Relaxed structures: Li2BaMgP2O8

In Li2BaMgP2O8, one P atom in 6 was replaced by Si, Ge or As. All runs used one cell of 42 atoms, in which the atoms and the lattice relaxed.

Li2BaMgP2O8 (P-3), relaxed in PBEsol (VASP):
{"group": "P-3", "cell": {"a": 5.041, "c": 7.06}, "sites": [["Ba", "1b", 0, 0, 0.5], ["Li", "2d", "1/3", "2/3", 0.7606], ["Mg", "1a", 0, 0, 0], ["O", "2d", "1/3", "2/3", 0.4694], ["O", "6g", 0.0609, 0.358, 0.1798], ["P", "2d", "1/3", "2/3", 0.2503]]}

Si substituting for P in Li2BaMgP2O8 (P-3), 1 in 6, spin-polarized, relaxed in PBEsol (VASP):
{"group": "R3", "cell": {"a": 8.76, "c": 21.219}, "sites": [["Ba", "9b", 0.0002, 0.3322, 0.4994], ["Li", "3a", 0, 0, 0.2522], ["Li", "3a", 0, 0, 0.5871], ["Li", "3a", 0, 0, 0.9229], ["Li", "9b", 0.0025, 0.6667, 0.4108], ["Mg", "9b", 0.0002, 0.3314, 0.3342], ["O", "3a", 0, 0, 0.1564], ["O", "3a", 0, 0, 0.4898], ["O", "3a", 0, 0, 0.8261], ["O", "9b", 0.0022, 0.673, 0.8441], ["O", "9b", 0.0776, 0.5513, 0.2734], ["O", "9b", 0.0779, 0.551, 0.6081], ["O", "9b", 0.0784, 0.5519, 0.9389], ["O", "9b", 0.1928, 0.0777, 0.06], ["O", "9b", 0.1935, 0.0833, 0.3933], ["O", "9b", 0.2051, 0.0815, 0.7265], ["P", "3a", 0, 0, 0.0834], ["P", "3a", 0, 0, 0.4166], ["P", "9b", 0.0005, 0.6685, 0.9172], ["Si", "3a", 0, 0, 0.7474]]}

Ge substituting for P in Li2BaMgP2O8 (P-3), 1 in 6, spin-polarized, relaxed in PBEsol (VASP):
{"group": "R3", "cell": {"a": 8.796, "c": 21.271}, "sites": [["Ba", "9b", 0.0009, 0.332, 0.4991], ["Ge", "3a", 0, 0, 0.7459], ["Li", "3a", 0, 0, 0.2511], ["Li", "3a", 0, 0, 0.5853], ["Li", "3a", 0, 0, 0.926], ["Li", "9b", 0.0007, 0.6655, 0.7443], ["Mg", "9b", 0.005, 0.3365, 0.0005], ["O", "3a", 0, 0, 0.1562], ["O", "3a", 0, 0, 0.4897], ["O", "3a", 0, 0, 0.8311], ["O", "9b", 0.0035, 0.6749, 0.8442], ["O", "9b", 0.0768, 0.5513, 0.6087], ["O", "9b", 0.0776, 0.5519, 0.2732], ["O", "9b", 0.0785, 0.5519, 0.938], ["O", "9b", 0.192, 0.0763, 0.06], ["O", "9b", 0.1928, 0.084, 0.3934], ["O", "9b", 0.2037, 0.4461, 0.3929], ["P", "3a", 0, 0, 0.0834], ["P", "3a", 0, 0, 0.4166], ["P", "9b", 0.0007, 0.6685, 0.9173]]}

As substituting for P in Li2BaMgP2O8 (P-3), 1 in 6, relaxed in PBEsol (VASP):
{"group": "R3", "cell": {"a": 8.778, "c": 21.267}, "sites": [["As", "3a", 0, 0, 0.0827], ["Ba", "9b", 0.0019, 0.3343, 0.5004], ["Li", "3a", 0, 0, 0.2567], ["Li", "3a", 0, 0, 0.5858], ["Li", "3a", 0, 0, 0.9185], ["Li", "9b", 0.0014, 0.6617, 0.0803], ["Mg", "9b", 0.0047, 0.3345, 0.3326], ["O", "3a", 0, 0, 0.1628], ["O", "3a", 0, 0, 0.4896], ["O", "3a", 0, 0, 0.8227], ["O", "9b", 0.0001, 0.6667, 0.177], ["O", "9b", 0.0771, 0.5522, 0.9404], ["O", "9b", 0.0788, 0.5523, 0.6066], ["O", "9b", 0.0788, 0.5513, 0.2725], ["O", "9b", 0.1926, 0.0765, 0.3933], ["O", "9b", 0.1929, 0.0801, 0.7266], ["O", "9b", 0.2105, 0.4529, 0.7253], ["P", "3a", 0, 0, 0.4168], ["P", "3a", 0, 0, 0.7499], ["P", "9b", 0.0007, 0.6672, 0.5831]]}
